Crystal record: Mg5CdS2Se2Te2 (P1)

This crystal was built from Zn3SSeTe (Cm; itself made from ZnSe by substitution) by replacing 83.3% of the Zn by Mg in an ordered pattern, then replacing Zn by Cd.

Method
Our DFT code relaxed the cell in HSE06, with our DFT code's soft PAW datasets, plane waves to 420 eV, Gaussian smearing of 0.02 eV, and energies, forces and stresses corrected to twice the k-points along each axis by r2SCAN's change. A copy was also relaxed with r2SCAN (our DFT code).

Computing times, on virtual CPUs of a shared Intel Xeon server
Method | k-points | One run
HSE06 (our DFT code) | 2×2×2 | 89 s on 1 CPU
r2SCAN (our DFT code) | 4×4×4 | 2.8 min on 2 CPUs
r2SCANh (VASP) | 2×2×2 | not given
One run is the wall time to compute the 12-atom cell from scratch, at fixed geometry with those k-points, plus any analysis of its bands, orbitals and charges, which differs between methods. Semilocal runs correct the energies, forces and stresses of HSE06 (our DFT code) and r2SCANh (VASP) for a coarse k-mesh, and a single run's time leaves them out.

Spin-orbit coupling is left out of the properties listed below, though the crystal holds Te. The formation energy's elemental references include the S8 molecule. The HSE06 k-mesh is coarse, which can put its gap about 0.05 eV off.

Structure
data_Mg5CdS2Se2Te2
_symmetry_space_group_name_H-M 'P1'
_symmetry_Int_Tables_number 1
_cell_length_a 7.395
_cell_length_b 7.396
_cell_length_c 7.408
_cell_angle_alpha 80.62
_cell_angle_beta 60.15
_cell_angle_gamma 70.77
loop_
_atom_site_label
_atom_site_fract_x
_atom_site_fract_y
_atom_site_fract_z
S1 0.7022 0.8824 0.3388
S2 0.213 0.3713 0.3383
Mg1 0.9775 0.9804 0.0107
Mg2 0.4749 0.4836 0.0123
Mg3 0.3382 0.0152 0.354
Cd1 0.8368 0.5106 0.3478
Mg4 0.1861 0.506 0.6346
Mg5 0.6844 0.0015 0.6395
Se1 0.0455 0.8757 0.6594
Se2 0.538 0.3716 0.6678
Te1 0.8784 0.3747 0.9924
Te2 0.375 0.8772 0.0044

Stability
At 0 K, HSE06 finds no imaginary vibration at the zone centre.

Properties
Property | HSE06 | r2SCAN
Band gap (eV) | 2.59 | 2.27
Formation energy (eV/atom) | −1.211 | −1.257
Volume per atom (Å³) | 27.65 | 27.62

In HSE06 the gap is indirect. PBEsol in our DFT code disagrees on the band gap, giving 1.62 eV.